Relaxed structures: Sc2AlInN4

One point defect at a time was put into strained Sc2AlInN4: N vacancy (site 2 of 4); In-on-Al antisite; In vacancy. The perfect cell has 32 atoms. Its lattice was held, and the atoms relaxed.

Sc2AlInN4 (Pmm2), under -1.6% of biaxial strain in the (001) plane (on the ordered crystal's own axes), relaxed in PBEsol (VASP):
{"group": "Pmm2", "cell": {"a": 3.088, "b": 4.4, "c": 6.281}, "sites": [["Al", "1a", 0, 0, 0.37], ["In", "1d", 0.5, 0.5, 0.6255], ["N", "1b", 0, 0.5, 0.3698], ["N", "1b", 0, 0.5, 0.8905], ["N", "1c", 0.5, 0, 0.1336], ["N", "1c", 0.5, 0, 0.5981], ["Sc", "1a", 0, 0, 0.877], ["Sc", "1d", 0.5, 0.5, 0.1354]]}

A neutral N vacancy (site 2 of 4) in Sc2AlInN4 (Pmm2), under -1.6% of biaxial strain in the (001) plane (on the ordered crystal's own axes), 32-atom cell, relaxed in PBEsol (VASP):
{"group": "Fmm2", "cell": {"a": 8.801, "b": 12.351, "c": 12.562}, "sites": [["Al", "8c", 0, 0.1194, 0.9368], ["Al", "8c", 0, 0.1383, 0.4504], ["In", "8b", 0.25, 0.25, 0.3121], ["In", "8d", 0.2198, 0, 0.3127], ["N", "4a", 0, 0, 0.0518], ["N", "4a", 0, 0, 0.554], ["N", "4a", 0, 0, 0.8259], ["N", "8c", 0, 0.2463, 0.0557], ["N", "8c", 0, 0.2489, 0.8262], ["N", "16e", 0.2389, 0.1251, 0.4392], ["N", "16e", 0.2496, 0.1249, 0.6798], ["Sc", "8b", 0.25, 0.25, 0.0598], ["Sc", "8c", 0, 0.121, 0.6932], ["Sc", "8c", 0, 0.1292, 0.1786], ["Sc", "8d", 0.2464, 0, 0.5578]]}

A neutral In-on-Al antisite in Sc2AlInN4 (Pmm2), under -1.6% of biaxial strain in the (001) plane (on the ordered crystal's own axes), 32-atom cell, relaxed in PBEsol (VASP):
{"group": "Fmm2", "cell": {"a": 8.801, "b": 12.351, "c": 12.562}, "sites": [["Al", "4a", 0, 0, 0.8147], ["Al", "8c", 0, 0.2455, 0.8148], ["In", "4a", 0, 0, 0.316], ["In", "16e", 0.2487, 0.1258, 0.6865], ["N", "8b", 0.25, 0.25, 0.0545], ["N", "8b", 0.25, 0.25, 0.3153], ["N", "8c", 0, 0.1247, 0.6998], ["N", "8c", 0, 0.1251, 0.9336], ["N", "8c", 0, 0.1313, 0.439], ["N", "8c", 0, 0.1336, 0.1951], ["N", "8d", 0.2328, 0, 0.8144], ["N", "8d", 0.2497, 0, 0.0546], ["Sc", "4a", 0, 0, 0.058], ["Sc", "4a", 0, 0, 0.566], ["Sc", "8c", 0, 0.2495, 0.0619], ["Sc", "16e", 0.2496, 0.1259, 0.9333]]}

A neutral In vacancy in Sc2AlInN4 (Pmm2), under -1.6% of biaxial strain in the (001) plane (on the ordered crystal's own axes), 32-atom cell, spin-polarized, relaxed in PBEsol (VASP):
{"group": "Fmm2", "cell": {"a": 8.801, "b": 12.351, "c": 12.562}, "sites": [["Al", "16e", 0.2434, 0.122, 0.1887], ["In", "4a", 0, 0, 0.5632], ["In", "8c", 0, 0.2418, 0.0621], ["N", "8b", 0.25, 0.25, 0.0747], ["N", "8b", 0.25, 0.25, 0.3068], ["N", "8c", 0, 0.1249, 0.1924], ["N", "8c", 0, 0.1253, 0.4306], ["N", "8c", 0, 0.126, 0.689], ["N", "8c", 0, 0.1266, 0.9252], ["N", "8d", 0.2482, 0, 0.5749], ["N", "8d", 0.2497, 0, 0.3072], ["Sc", "4a", 0, 0, 0.3046], ["Sc", "4a", 0, 0, 0.8102], ["Sc", "8c", 0, 0.2498, 0.8083], ["Sc", "16e", 0.2456, 0.1225, 0.9406]]}
